Relaxed structures: Ga2Al2GeO8

A uniaxial stress strained Ga2Al2GeO8 along [001]. Positive strain is tensile. Indices refer to the conventional cell of the ordered crystal (C2/m). The atoms and the rest of the lattice relaxed, so that the only stress is the imposed one.

Ga2Al2GeO8 (C2/m), -2.4% uniaxial strain along [001], relaxed in PBE (VASP):
{"group": "C2/m", "cell": {"a": 12.196, "b": 3.019, "c": 9.156, "beta": 123.62}, "sites": [["Al", "4i", 0.0317, 0.5, 0.7082], ["Ga", "4i", 0.2392, 0, 0.6429], ["Ge", "2a", 0, 0, 0], ["O", "4i", 0.0511, 0.5, 0.9141], ["O", "4i", 0.099, 0, 0.6914], ["O", "4i", 0.1429, 0.5, 0.4606], ["O", "4i", 0.167, 0, 0.2083]]}

Ga2Al2GeO8 (C2/m), -1.2% uniaxial strain along [001], relaxed in PBE (VASP):
{"group": "C2/m", "cell": {"a": 12.219, "b": 3.012, "c": 9.268, "beta": 124.19}, "sites": [["Al", "4i", 0.0329, 0.5, 0.7112], ["Ga", "4i", 0.2379, 0, 0.6411], ["Ge", "2a", 0, 0, 0], ["O", "4i", 0.0519, 0.5, 0.9155], ["O", "4i", 0.1, 0, 0.6933], ["O", "4i", 0.1423, 0.5, 0.46], ["O", "4i", 0.1669, 0, 0.21]]}

Ga2Al2GeO8 (C2/m), +1.2% uniaxial strain along [001], relaxed in PBE (VASP):
{"group": "C2/m", "cell": {"a": 12.276, "b": 2.998, "c": 9.494, "beta": 125.33}, "sites": [["Al", "4i", 0.0352, 0.5, 0.7169], ["Ga", "4i", 0.235, 0, 0.6379], ["Ge", "2a", 0, 0, 0], ["O", "4i", 0.0534, 0.5, 0.9181], ["O", "4i", 0.1018, 0, 0.6976], ["O", "4i", 0.1411, 0.5, 0.4592], ["O", "4i", 0.1666, 0, 0.2132]]}

Ga2Al2GeO8 (C2/m), +2.4% uniaxial strain along [001], relaxed in PBE (VASP):
{"group": "C2/m", "cell": {"a": 12.31, "b": 2.992, "c": 9.606, "beta": 125.91}, "sites": [["Al", "4i", 0.0362, 0.5, 0.7199], ["Ga", "4i", 0.2333, 0, 0.6365], ["Ge", "2a", 0, 0, 0], ["O", "4i", 0.0542, 0.5, 0.9196], ["O", "4i", 0.103, 0, 0.7004], ["O", "4i", 0.1404, 0.5, 0.4591], ["O", "4i", 0.1665, 0, 0.2149]]}

Ga2Al2GeO8 (C2/m), +2.4% uniaxial strain along [001], other dimensions held, relaxed in PBE (VASP):
{"group": "C2/m", "cell": {"a": 12.341, "b": 3.005, "c": 9.606, "beta": 125.4}, "sites": [["Al", "4i", 0.0342, 0.5, 0.7171], ["Ga", "4i", 0.2341, 0, 0.638], ["Ge", "2a", 0, 0, 0], ["O", "4i", 0.0522, 0.5, 0.9172], ["O", "4i", 0.1012, 0, 0.6986], ["O", "4i", 0.1413, 0.5, 0.4603], ["O", "4i", 0.1668, 0, 0.2136]]}
